Relaxed structures: WPt2Ni2

Films of WPt2Ni2 were cut with (001), (100) or (110) faces. Each has the bulk's composition, and bare surfaces. Indices refer to the conventional cell of the ordered crystal (C2/m). On the tetragonal axes of the simpler crystal in which Ni and Pt aren't told apart, (001) is of the type {110}, (100) is of the type {100} and (110) is of the type {101}. The in-plane lattice was held at the bulk's, and all atoms relaxed.

The (001) surface of WPt2Ni2 (C2/m), 8.6 Å film, relaxed in r2SCAN:
10
Lattice="4.5574 0.0042 0 -1.5279 3.4005 0 0 0 20.6307" pbc="T T F"
Pt 2.312 3.082 6.572
Ni 1.533 0.689 7.432
W -0.729 1.716 8.138
Ni 1.505 2.72 8.977
Pt 0.8 0.359 9.861
Pt 3.058 1.374 10.77
Ni 0.825 2.414 11.654
W 0.029 0.013 12.492
Ni 2.325 1.045 13.198
Pt 0.018 2.052 14.059

The (001) surface of WPt2Ni2 (C2/m), 8.6 Å film, relaxed in PBEsol:
10
Lattice="4.5384 0 0 -1.5246 3.3932 0 0 0 20.6307" pbc="T T F"
Pt 2.284 3.065 6.597
Ni 1.523 0.684 7.446
W -0.728 1.712 8.146
Ni 1.496 2.711 8.993
Pt 0.794 0.357 9.867
Pt 3.046 1.369 10.764
Ni 0.82 2.408 11.638
W 0.03 0.014 12.485
Ni 2.317 1.041 13.185
Pt 0.032 2.053 14.034

The (100) surface of WPt2Ni2 (C2/m), 9.0 Å film, relaxed in r2SCAN:
15
Lattice="5.9874 0 0 0 3.728 0 0 0 21.4298" pbc="T T F"
Pt 5.17 1.864 6.606
Ni 1.123 0 7.208
W 2.93 1.864 7.771
Ni 4.651 0 8.304
Pt 0.425 1.864 8.968
Pt 2.311 0 9.455
Ni 4.056 1.864 10.038
W 5.76 0 10.715
Ni 1.477 1.864 11.392
Pt 3.222 0 11.974
Pt 5.108 1.864 12.462
Ni 0.882 0 13.126
W 2.603 1.864 13.659
Ni 4.41 0 14.222
Pt 0.363 1.864 14.824

The (100) surface of WPt2Ni2 (C2/m), 9.0 Å film, relaxed in PBEsol:
15
Lattice="5.9518 0 0 0 3.72 0 0 0 21.4298" pbc="T T F"
Pt 5.15 1.86 6.628
Ni 1.09 0 7.223
W 2.901 1.86 7.774
Ni 4.618 0 8.314
Pt 0.42 1.86 8.976
Pt 2.29 0 9.461
Ni 4.023 1.86 10.046
W 5.726 0 10.715
Ni 1.477 1.86 11.384
Pt 3.21 0 11.969
Pt 5.081 1.86 12.454
Ni 0.882 0 13.116
W 2.599 1.86 13.655
Ni 4.41 0 14.207
Pt 0.35 1.86 14.801

The (110) surface of WPt2Ni2 (C2/m), 9.5 Å film, relaxed in r2SCAN:
15
Lattice="4.5574 0.0057 0 -0.7811 4.6406 0 0 0 21.7817" pbc="T T F"
Ni 0.688 1.634 6.675
Pt 3.788 3.853 7.12
W 3.055 1.278 7.804
Pt 1.481 3.325 8.313
Ni 0.755 0.883 9.013
Ni 3.788 2.857 9.646
Pt 3.036 0.44 10.236
W 1.499 2.494 10.891
Pt -0.039 4.547 11.545
Ni 3.766 2.136 12.136
Ni 2.243 4.104 12.768
Pt 1.516 1.662 13.468
W -0.058 3.709 13.978
Pt 3.766 1.14 14.662
Ni 2.309 3.353 15.107

The (110) surface of WPt2Ni2 (C2/m), 9.5 Å film, relaxed in PBEsol:
15
Lattice="4.5384 0.0001 0 -0.7835 4.6177 0 0 0 21.7817" pbc="T T F"
Ni 0.693 1.614 6.682
Pt 3.77 3.814 7.136
W 3.04 1.261 7.802
Pt 1.472 3.301 8.326
Ni 0.75 0.865 9.019
Ni 3.77 2.842 9.648
Pt 3.023 0.432 10.237
W 1.489 2.479 10.891
Pt -0.044 4.526 11.544
Ni 3.747 2.116 12.134
Ni 2.229 4.093 12.762
Pt 1.507 1.657 13.455
W -0.062 3.697 13.98
Pt 3.747 1.144 14.646
Ni 2.286 3.344 15.099
